Relaxed structures: GaAlAsSb

In strained GaAlAsSb, one As atom in 7 was replaced by Si or Ge. All runs used one cell of 28 atoms, in which the atoms and the lattice normal to the strained plane relaxed.

GaAlAsSb (R3m), under +0.8% of biaxial strain in the (0001) plane (on the ordered crystal's own axes), relaxed in PBE:
{"group": "R3m", "cell": {"a": 4.255, "c": 20.638}, "sites": [["Al", "3a", 0, 0, 0.5055], ["As", "3a", 0, 0, 0.8742], ["Ga", "3a", 0, 0, 0.9952], ["Sb", "3a", 0, 0, 0.3751]]}

Si substituting for As in GaAlAsSb (R3m), under +0.8% of biaxial strain in the (0001) plane (on the ordered crystal's own axes), 1 in 7, relaxed in PBE:
{"group": "R3", "cell": {"a": 11.258, "c": 20.687}, "sites": [["Al", "3a", 0, 0, 0.5067], ["Al", "9b", 0.0471, 0.238, 0.173], ["Al", "9b", 0.1471, 0.7137, 0.5075], ["As", "9b", 0.0475, 0.2376, 0.5407], ["As", "9b", 0.1423, 0.7135, 0.8735], ["Ga", "3a", 0, 0, 0.9896], ["Ga", "9b", 0.0474, 0.2378, 0.6613], ["Ga", "9b", 0.1433, 0.7155, 0.9939], ["Sb", "3a", 0, 0, 0.3757], ["Sb", "9b", 0.0468, 0.2358, 0.0424], ["Sb", "9b", 0.1417, 0.7145, 0.376], ["Si", "3a", 0, 0, 0.8732]]}

Ge substituting for As in GaAlAsSb (R3m), under +0.8% of biaxial strain in the (0001) plane (on the ordered crystal's own axes), 1 in 7, relaxed in PBE:
{"group": "R3", "cell": {"a": 11.258, "c": 20.719}, "sites": [["Al", "3a", 0, 0, 0.5067], ["Al", "9b", 0.0467, 0.2381, 0.173], ["Al", "9b", 0.1449, 0.7143, 0.5071], ["As", "9b", 0.047, 0.237, 0.541], ["As", "9b", 0.1424, 0.7129, 0.8735], ["Ga", "3a", 0, 0, 0.9907], ["Ga", "9b", 0.0475, 0.2378, 0.6614], ["Ga", "9b", 0.1435, 0.7155, 0.9937], ["Ge", "3a", 0, 0, 0.8724], ["Sb", "3a", 0, 0, 0.3757], ["Sb", "9b", 0.047, 0.2364, 0.0426], ["Sb", "9b", 0.1414, 0.7146, 0.3759]]}
